Relaxed structures: CaPtSn

One point defect at a time was put into CaPtSn: Pt vacancy (next to 6 Ca and 3 Sn); C interstitial. The perfect cell has 27 atoms. Its lattice was held, and the atoms relaxed.

CaPtSn (P31m), relaxed in r2SCAN+D3(BJ)-ATM+SOC:
{"group": "P31m", "cell": {"a": 7.364, "c": 4.159}, "sites": [["Ca", "3c", 0, 0.4091, 0.9999], ["Pt", "1a", 0, 0, 0.0005], ["Pt", "2b", "1/3", "2/3", 0.4995], ["Sn", "3c", 0, 0.7443, 0.5003]]}

A neutral Pt vacancy (next to 6 Ca and 3 Sn) in CaPtSn (P31m), 27-atom cell, relaxed in r2SCAN:
{"group": "R3", "cell": {"a": 12.821, "c": 12.556}, "sites": [["Ca", "9b", 0.0599, 0.8631, 0.9997], ["Ca", "9b", 0.0608, 0.8633, 0.3345], ["Ca", "9b", 0.0611, 0.8621, 0.6662], ["Pt", "3a", 0, 0, 0.1697], ["Pt", "3a", 0, 0, 0.8306], ["Pt", "9b", 0.0006, 0.6691, 0.5001], ["Pt", "9b", 0.0026, 0.3353, 0.6665], ["Sn", "9b", 0.1656, 0.4136, 0.1669], ["Sn", "9b", 0.1705, 0.4185, 0.4985], ["Sn", "9b", 0.1706, 0.4198, 0.8341]]}

A neutral Pt vacancy (next to 6 Ca and 3 Sn) in CaPtSn (P31m), 27-atom cell, relaxed in PBEsol:
{"group": "R3", "cell": {"a": 12.724, "c": 12.469}, "sites": [["Ca", "9b", 0.0599, 0.863, 0.9998], ["Ca", "9b", 0.0605, 0.8632, 0.3342], ["Ca", "9b", 0.0607, 0.862, 0.6664], ["Pt", "3a", 0, 0, 0.1691], ["Pt", "3a", 0, 0, 0.8312], ["Pt", "9b", 0.0005, 0.6687, 0.5001], ["Pt", "9b", 0.0022, 0.335, 0.6665], ["Sn", "9b", 0.1667, 0.4148, 0.1669], ["Sn", "9b", 0.1706, 0.4185, 0.4987], ["Sn", "9b", 0.1708, 0.4196, 0.834]]}

A neutral Pt vacancy (next to 6 Ca and 3 Sn) in CaPtSn (P31m), 27-atom cell, relaxed in r2SCAN+D3(BJ)-ATM+SOC:
{"group": "R3", "cell": {"a": 12.756, "c": 12.478}, "sites": [["Ca", "9b", 0.0596, 0.863, 0.6664], ["Ca", "9b", 0.0603, 0.8635, 0.0014], ["Ca", "9b", 0.0606, 0.8622, 0.3326], ["Pt", "3a", 0, 0, 0.4974], ["Pt", "3a", 0, 0, 0.8362], ["Pt", "9b", 0.0005, 0.6688, 0.1668], ["Pt", "9b", 0.0025, 0.3351, 0.3331], ["Sn", "9b", 0.1663, 0.4139, 0.8336], ["Sn", "9b", 0.1709, 0.4187, 0.1653], ["Sn", "9b", 0.171, 0.4198, 0.5007]]}

A neutral C interstitial in CaPtSn (P31m), 27-atom cell, relaxed in r2SCAN:
{"group": "R3", "cell": {"a": 12.821, "c": 12.556}, "sites": [["C", "3a", 0, 0, 0.6676], ["Ca", "9b", 0.0605, 0.195, 0.3371], ["Ca", "9b", 0.0614, 0.1935, 0.0016], ["Ca", "9b", 0.0662, 0.2183, 0.6678], ["Pt", "3a", 0, 0, 0.1707], ["Pt", "3a", 0, 0, 0.5163], ["Pt", "3a", 0, 0, 0.8189], ["Pt", "9b", 0.0009, 0.6674, 0.0024], ["Pt", "9b", 0.0025, 0.3358, 0.8355], ["Sn", "9b", 0.1696, 0.7517, 0.8376], ["Sn", "9b", 0.1705, 0.754, 0.1695], ["Sn", "9b", 0.1705, 0.7514, 0.4998]]}

A neutral C interstitial in CaPtSn (P31m), 27-atom cell, relaxed in PBEsol:
{"group": "R3", "cell": {"a": 12.724, "c": 12.469}, "sites": [["C", "3a", 0, 0, 0.6675], ["Ca", "9b", 0.0603, 0.1951, 0.3369], ["Ca", "9b", 0.0611, 0.1936, 0.0017], ["Ca", "9b", 0.0659, 0.2181, 0.6679], ["Pt", "3a", 0, 0, 0.1708], ["Pt", "3a", 0, 0, 0.5151], ["Pt", "3a", 0, 0, 0.82], ["Pt", "9b", 0.0002, 0.6659, 0.6691], ["Pt", "9b", 0.0024, 0.3356, 0.8355], ["Sn", "9b", 0.1699, 0.7516, 0.8376], ["Sn", "9b", 0.1706, 0.7539, 0.1696], ["Sn", "9b", 0.1707, 0.7515, 0.4997]]}

A neutral C interstitial in CaPtSn (P31m), 27-atom cell, relaxed in r2SCAN+D3(BJ)-ATM+SOC:
{"group": "R3", "cell": {"a": 12.756, "c": 12.478}, "sites": [["C", "3a", 0, 0, 0.0036], ["Ca", "9b", 0.0602, 0.1951, 0.6731], ["Ca", "9b", 0.061, 0.1935, 0.3375], ["Ca", "9b", 0.0661, 0.2185, 0.004], ["Pt", "3a", 0, 0, 0.1551], ["Pt", "3a", 0, 0, 0.5067], ["Pt", "3a", 0, 0, 0.8522], ["Pt", "9b", 0.0009, 0.6675, 0.3384], ["Pt", "9b", 0.0024, 0.3357, 0.1716], ["Sn", "9b", 0.1702, 0.7517, 0.1736], ["Sn", "9b", 0.1705, 0.7541, 0.5055], ["Sn", "9b", 0.1706, 0.7517, 0.8359]]}
